CoNi3Ag2Sn2 (Pm)

This crystal was derived from PdNi3Ag2Sn2 (Pm; itself made from Ag3Sn by substitution) by replacing Pd by Co.

How was it computed?
We optimised the atoms and lattice with plane-wave PBE in VASP, keeping the symmetry. We then ran r2SCAN (VASP) on the result.

Computing times, on virtual CPUs of a shared server
Method | k-points | One run
PBE (VASP) | 8×8×6 | 3.5 min on 12 CPUs
r2SCAN (VASP) | 8×8×6 | 27 min on 8 CPUs
One run is the wall time to compute the 8-atom cell from scratch, at fixed geometry with those k-points, plus any analysis of its bands, orbitals and charges, which differs between methods.

The density of states is a broadened average over interpolated bands, and can be 20% or more from the value at the Fermi level itself. The spins were started parallel, and another order may lie lower.

What does the calculation predict?
Method | Formation energy (eV/atom) | Spin moment per atom (μB) | Volume per atom (Å³) | Density of states at E_F (states/eV per atom)
PBE | 0.052 | 0.22 | 15.09 | 0.79
r2SCAN | n/a | 0.29 | n/a | 0.56

It has no band gap in PBE, and the states at the Fermi level are mainly Ni d and Co d. The machine-learned potential SevenNet-l3i5 has no result, as it relaxes the crystal to another structure.

What is known of its stability?
In PBE it is unstable against its elements.

Where are the atoms?
The crystal is monoclinic (Pm). Its primitive cell in POSCAR format:
CoNi3Ag2Sn2
1.0
-0.0219 4.6899 0
0 0 -4.4288
-5.8138 -0.0156 0
Ni Co Ag Sn
3 1 2 2
Direct
0.1749 0 0.733
0.8354 0.5 0.7229
0.7996 0.5 0.2698
0.6869 0 0.5145
0.3004 0.5 0.0007
0.1657 0 0.2645
0.7008 0 0.9762
0.3364 0.5 0.5184